Tetragonal Ir3PtAl4 from first principles

This crystal was built from Ir3CoAl4 (P4/mmm) by replacing Co by Pt.

The geometry is from r2SCAN (VASP, 500 eV cutoff) under symmetry constraints. Values from PBEsol (Quantum ESPRESSO) and the machine-learned potential SevenNet-0 follow a separate relaxation.

Computing times, on virtual CPUs of a shared Intel Xeon server
Method | k-points | One run
r2SCAN (VASP) | 14×14×4 | not given
PBEsol (Quantum ESPRESSO) | 14×14×4 | 1.9 min on 8 CPUs
OFR2 (VASP) | 14×14×4 | not given
LAK (VASP) | 14×14×4 | not given
SevenNet-0 | n/a | under 1 s on 1 CPU
One run is the wall time to compute the 8-atom cell from scratch, at fixed geometry with those k-points, plus any analysis of its bands, orbitals and charges, which differs between methods.

The density of states is a broadened average over interpolated bands, and can be 20% or more from the value at the Fermi level itself.

The crystal is tetragonal (P4/mmm). Its primitive cell in extended XYZ format, in Å:
8
Lattice="3.0492 0 0 0 3.0492 0 0 0 11.7595" pbc="T T T"
Al 1.525 1.525 1.482
Al 1.525 1.525 10.278
Al 1.525 1.525 4.407
Al 1.525 1.525 7.352
Pt 0 0 0
Ir 0 0 5.88
Ir 0 0 2.928
Ir 0 0 8.831

Property | Method and value
Formation energy (eV/atom) | r2SCAN gives −1.024, PBEsol gives −0.904, SevenNet-0 gives −0.960
Volume per atom (Å³) | r2SCAN gives 13.67, PBEsol gives 13.60, SevenNet-0 gives 13.97
Bulk modulus (GPa) | SevenNet-0 gives 226
Density of states at E_F (states/eV per atom) | r2SCAN gives 0.42, PBEsol gives 0.44

It has no band gap in r2SCAN, and the states at the Fermi level are mainly Ir d.

At 0 K, SevenNet-0 finds it unstable, with imaginary vibration in a supercell of 32 atoms (down to 43i cm⁻¹).